Relaxed structures from a DFT study of As on In's site in InN (P63mc)

They can include metastable forms, forms that only their symmetry keeps from distorting, and reference structures, such as a clean host or a free molecule. Many lattices were held, and may come from another functional.

A supercell with the defect (1 As, 35 In and 36 N atoms, charge +2), relaxed in r2SCAN:
72
Lattice="10.6553 0 0 5.3277 9.2278 0 0 0 11.4581" pbc="T T T"
In 3.554 2.09 0
In 7.11 2.09 0
As 10.659 2.054 -0.001
In 8.853 5.11 0
In 12.465 5.11 0.001
In 7.075 8.19 0
In 10.659 8.206 0.008
In 14.243 8.19 0
N 10.652 2.047 1.859
N 3.55 2.053 2.151
N 7.1 2.053 2.151
N 5.324 5.123 2.162
N 8.871 5.121 2.151
N 12.433 5.121 2.151
N 7.096 8.196 2.151
N 10.652 8.199 2.172
N 14.208 8.196 2.151
In 1.79 1.012 2.805
In 8.858 1.012 2.805
In 10.651 4.119 2.805
In 5.324 1.02 2.865
In 3.553 4.101 2.873
In 7.095 4.101 2.873
In 5.324 7.168 2.873
In 8.877 7.175 2.865
In 12.426 7.175 2.865
N 1.767 1.035 4.969
N 5.331 1.034 5.037
N 8.895 1.035 4.969
N 3.55 4.101 5.04
N 7.113 4.101 5.04
N 10.659 4.09 4.969
N 5.331 7.187 5.04
N 8.878 7.177 5.037
N 12.44 7.177 5.037
In 3.545 2.048 5.717
In 7.118 2.048 5.717
In 10.659 2.054 5.684
In 5.331 5.13 5.713
In 8.894 5.124 5.717
In 12.425 5.124 5.717
In 7.107 8.218 5.717
In 10.659 8.206 5.717
In 14.211 8.218 5.717
N 10.652 2.047 7.849
N 3.529 2.034 7.914
N 7.12 2.034 7.914
N 5.324 5.123 7.885
N 8.898 5.113 7.914
N 12.406 5.113 7.914
N 7.102 8.223 7.914
N 10.652 8.199 7.891
N 14.202 8.223 7.914
In 1.738 1.042 8.575
In 5.324 1.016 8.571
In 8.91 1.042 8.575
In 3.551 4.1 8.561
In 7.097 4.1 8.561
In 10.652 4.059 8.575
In 5.324 7.171 8.561
In 8.881 7.177 8.571
In 12.422 7.177 8.571
N 3.557 4.105 10.735
N 7.105 4.105 10.735
N 5.331 7.178 10.735
N 5.331 1.033 10.758
N 8.879 7.178 10.758
N 12.439 7.178 10.758
N 1.532 1.171 10.85
N 9.131 1.171 10.85
N 10.659 3.818 10.85
In 5.331 5.13 11.449

A supercell with the defect (1 As, 95 In and 96 N atoms, charge +2), relaxed in r2SCAN:
192
Lattice="14.2071 0 0 7.1036 12.3037 0 0 0 17.1871" pbc="T T T"
In 3.539 2.086 0.001
In 10.67 2.087 0.001
In 12.409 5.099 0.001
In 16.007 5.099 0.001
In 8.844 11.274 0
In 19.573 11.273 0
N 14.207 2.051 1.857
N 7.103 2.05 2.15
N 10.654 8.202 2.149
N 17.758 8.202 2.149
N 3.545 2.054 2.152
N 10.661 2.055 2.152
N 5.327 5.126 2.154
N 8.878 5.126 2.154
N 12.429 5.119 2.152
N 15.983 5.118 2.152
N 7.103 8.201 2.154
N 14.206 8.202 2.161
N 8.872 11.28 2.151
N 12.43 11.278 2.161
N 15.983 11.278 2.161
N 19.542 11.281 2.152
In 1.788 1.016 2.814
In 12.417 1.017 2.815
In 14.205 4.117 2.814
In 5.333 1.022 2.854
In 8.873 1.023 2.854
In 3.562 4.107 2.865
In 7.102 4.101 2.856
In 10.643 4.108 2.865
In 5.327 7.176 2.856
In 8.879 7.177 2.856
In 12.43 7.183 2.854
In 15.983 7.183 2.854
In 7.103 10.239 2.864
In 10.66 10.249 2.854
In 17.754 10.249 2.854
In 14.207 10.253 2.862
N 1.756 1.038 4.972
N 5.325 1.027 5.021
N 8.884 1.027 5.021
N 12.452 1.038 4.973
N 3.552 4.102 5.024
N 7.104 4.101 5.026
N 10.656 4.102 5.024
N 14.207 4.079 4.972
N 5.328 7.178 5.026
N 8.881 7.178 5.026
N 12.433 7.175 5.021
N 15.983 7.175 5.021
N 7.104 10.254 5.024
N 10.653 10.256 5.021
N 14.208 10.254 5.03
N 17.763 10.257 5.021
In 3.547 2.05 5.707
In 7.104 2.051 5.721
In 10.661 2.051 5.708
In 14.208 2.052 5.732
In 5.329 5.128 5.725
In 8.879 5.128 5.725
In 12.435 5.124 5.708
In 15.98 5.124 5.707
In 7.104 8.202 5.724
In 10.656 8.204 5.722
In 14.208 8.203 5.722
In 17.759 8.204 5.721
In 8.878 11.284 5.707
In 12.431 11.28 5.722
In 15.985 11.28 5.722
In 19.538 11.284 5.707
N 3.546 2.048 7.879
N 7.103 2.047 7.893
N 10.659 2.048 7.88
N 14.206 2.05 7.896
N 5.323 5.123 7.897
N 8.882 5.124 7.897
N 12.434 5.123 7.88
N 15.978 5.123 7.879
N 7.103 8.205 7.896
N 10.657 8.203 7.893
N 14.206 8.199 7.894
N 17.756 8.203 7.893
N 8.878 11.282 7.879
N 12.428 11.279 7.894
N 15.985 11.279 7.894
N 19.535 11.282 7.879
In 1.78 1.021 8.583
In 5.324 1.026 8.583
In 8.881 1.026 8.583
In 12.425 1.022 8.584
In 3.545 4.097 8.582
In 7.102 4.099 8.582
In 10.659 4.098 8.583
In 14.206 4.106 8.584
In 5.325 7.177 8.582
In 8.88 7.177 8.582
In 12.43 7.173 8.583
In 15.982 7.173 8.583
In 7.103 10.258 8.582
In 10.652 10.254 8.583
In 14.206 10.252 8.58
In 17.761 10.254 8.583
N 1.781 1.023 10.759
N 5.324 1.029 10.763
N 8.885 1.03 10.763
N 12.428 1.024 10.759
N 3.545 4.098 10.766
N 7.104 4.099 10.757
N 10.663 4.098 10.766
N 14.208 4.107 10.759
N 5.326 7.179 10.757
N 8.883 7.179 10.757
N 12.432 7.172 10.763
N 15.984 7.172 10.763
N 7.105 10.262 10.766
N 10.651 10.256 10.763
N 14.208 10.254 10.756
N 17.766 10.256 10.763
In 7.104 2.05 11.445
In 14.208 2.051 11.407
In 5.329 5.128 11.435
In 8.879 5.128 11.435
In 7.104 8.202 11.435
In 10.657 8.204 11.444
In 14.208 8.204 11.441
In 17.759 8.204 11.445
In 12.433 11.279 11.441
In 15.984 11.279 11.441
In 3.55 2.049 11.455
In 10.659 2.049 11.456
In 12.435 5.127 11.456
In 15.98 5.126 11.455
In 8.881 11.282 11.455
In 19.535 11.282 11.456
N 7.103 2.045 13.627
N 14.206 2.05 13.585
N 5.326 5.125 13.613
N 8.878 5.125 13.613
N 7.103 8.201 13.613
N 10.658 8.203 13.627
N 14.206 8.201 13.62
N 17.755 8.203 13.627
N 12.43 11.277 13.62
N 15.983 11.278 13.62
N 3.531 2.041 13.654
N 10.675 2.042 13.654
N 12.448 5.112 13.654
N 15.965 5.112 13.654
N 8.876 11.299 13.653
N 19.538 11.299 13.654
In 1.741 1.044 14.298
In 5.326 1.019 14.306
In 8.88 1.019 14.306
In 12.465 1.044 14.298
In 3.56 4.105 14.299
In 7.102 4.101 14.3
In 10.645 4.106 14.299
In 14.206 4.061 14.298
In 5.327 7.176 14.3
In 8.878 7.176 14.3
In 12.435 7.178 14.306
In 15.977 7.178 14.306
In 7.103 10.241 14.299
In 10.659 10.256 14.305
In 14.207 10.253 14.303
In 17.755 10.256 14.306
N 5.287 1.03 16.487
N 8.923 1.031 16.487
N 3.552 4.102 16.472
N 7.104 4.098 16.475
N 10.656 4.104 16.472
N 12.449 7.141 16.487
N 15.967 7.14 16.487
N 5.325 7.18 16.475
N 8.884 7.18 16.475
N 7.106 10.253 16.472
N 10.632 10.287 16.487
N 14.209 10.255 16.482
N 17.785 10.288 16.486
N 1.522 1.173 16.578
N 12.686 1.173 16.578
N 14.208 3.808 16.578
In 7.105 2.05 17.168
As 14.208 2.051 17.184
In 5.337 5.132 17.172
In 8.871 5.133 17.172
In 7.104 8.192 17.172
In 10.657 8.204 17.168
In 14.208 8.204 17.182
In 17.759 8.204 17.168
In 12.433 11.28 17.182
In 15.985 11.28 17.182

A supercell with the defect (1 As, 35 In and 36 N atoms, charge +2), relaxed in HSE06 with r2SCAN's correction to the forces for the k-mesh:
72
Lattice="10.6243 0 0 5.3121 9.2009 0 0 0 11.4247" pbc="T T T"
In 3.544 2.086 0.002
In 7.088 2.086 0.002
In 8.825 5.095 0.002
In 12.431 5.095 0.002
In 7.053 8.164 0.002
In 10.628 8.182 0.008
In 14.203 8.164 0.002
N 10.621 2.041 1.851
N 3.539 2.047 2.145
N 7.079 2.047 2.145
N 8.845 5.106 2.145
N 12.397 5.106 2.145
N 7.075 8.172 2.145
N 14.167 8.172 2.145
N 5.309 5.108 2.156
N 10.621 8.175 2.166
In 1.787 1.008 2.796
In 8.83 1.008 2.796
In 10.621 4.109 2.795
In 5.308 1.017 2.856
In 3.543 4.089 2.865
In 7.074 4.089 2.865
In 5.308 7.147 2.865
In 8.852 7.154 2.857
In 12.389 7.154 2.856
N 1.763 1.032 4.954
N 5.316 1.03 5.022
N 8.869 1.032 4.954
N 3.54 4.089 5.026
N 7.092 4.089 5.026
N 10.628 4.078 4.953
N 5.316 7.165 5.026
N 8.853 7.156 5.022
N 12.403 7.157 5.022
In 3.536 2.043 5.699
In 7.096 2.043 5.699
In 10.628 2.048 5.665
In 5.316 5.115 5.698
In 8.867 5.109 5.699
In 12.39 5.11 5.699
In 7.087 8.193 5.699
In 10.628 8.182 5.701
In 14.17 8.193 5.699
N 10.621 2.042 7.826
N 3.518 2.029 7.891
N 7.099 2.029 7.891
N 5.309 5.109 7.864
N 8.871 5.098 7.891
N 12.37 5.098 7.891
N 7.081 8.199 7.891
N 10.621 8.176 7.87
N 14.161 8.199 7.891
In 1.733 1.039 8.546
In 5.308 1.013 8.547
In 8.884 1.039 8.546
In 10.62 4.047 8.546
In 3.54 4.088 8.537
In 7.076 4.088 8.537
In 5.308 7.15 8.537
In 8.855 7.156 8.547
In 12.386 7.156 8.547
N 5.316 1.03 10.729
N 3.547 4.093 10.706
N 7.084 4.093 10.706
N 5.315 7.157 10.706
N 8.853 7.156 10.729
N 12.403 7.157 10.729
N 1.526 1.168 10.819
N 9.106 1.168 10.819
N 10.628 3.805 10.818
As 10.628 2.048 11.422
In 5.316 5.115 11.415

A supercell with the defect (1 As, 35 In and 36 N atoms, charge +2), relaxed in PBEsol with r2SCAN's correction to the forces for the k-mesh:
72
Lattice="10.6145 0 0 5.3072 9.1924 0 0 0 11.4318" pbc="T T T"
In 3.541 2.082 0.002
In 7.082 2.082 0.002
In 8.819 5.093 0.002
In 12.417 5.092 0.002
In 7.05 8.157 0.002
In 10.619 8.175 0.009
In 14.187 8.158 0.002
N 10.611 2.04 1.867
N 3.536 2.045 2.146
N 7.072 2.045 2.146
N 8.836 5.102 2.146
N 12.385 5.102 2.146
N 7.069 8.164 2.146
N 14.153 8.163 2.146
N 5.303 5.103 2.156
N 10.611 8.167 2.166
In 1.783 1.008 2.801
In 8.824 1.008 2.802
In 10.61 4.103 2.802
In 5.303 1.016 2.86
In 3.539 4.085 2.867
In 7.067 4.085 2.867
In 5.303 7.14 2.867
In 8.843 7.147 2.86
In 12.378 7.147 2.86
N 1.762 1.031 4.958
N 5.312 1.03 5.024
N 8.861 1.031 4.958
N 3.537 4.085 5.027
N 7.086 4.085 5.028
N 10.619 4.075 4.958
N 8.845 7.15 5.024
N 5.311 7.159 5.027
N 12.392 7.15 5.024
In 3.532 2.041 5.705
In 7.091 2.041 5.705
In 10.619 2.047 5.673
In 5.311 5.111 5.701
In 8.86 5.105 5.705
In 12.378 5.105 5.705
In 7.08 8.186 5.705
In 10.618 8.175 5.705
In 14.157 8.187 5.705
N 10.611 2.039 7.832
N 3.516 2.026 7.893
N 7.091 2.026 7.893
N 5.303 5.103 7.865
N 8.862 5.094 7.893
N 12.359 5.094 7.893
N 7.074 8.19 7.892
N 10.611 8.167 7.871
N 14.147 8.19 7.892
In 3.537 4.084 8.543
In 7.069 4.084 8.543
In 5.303 7.143 8.542
In 1.733 1.036 8.556
In 5.303 1.012 8.553
In 8.873 1.036 8.556
In 10.61 4.045 8.556
In 8.847 7.149 8.553
In 12.374 7.15 8.553
N 5.311 1.028 10.732
N 3.544 4.09 10.708
N 7.078 4.09 10.709
N 5.311 7.15 10.708
N 8.846 7.151 10.731
N 12.391 7.151 10.732
N 1.539 1.16 10.819
N 9.084 1.159 10.819
N 10.618 3.818 10.819
As 10.619 2.047 11.43
In 5.311 5.11 11.424
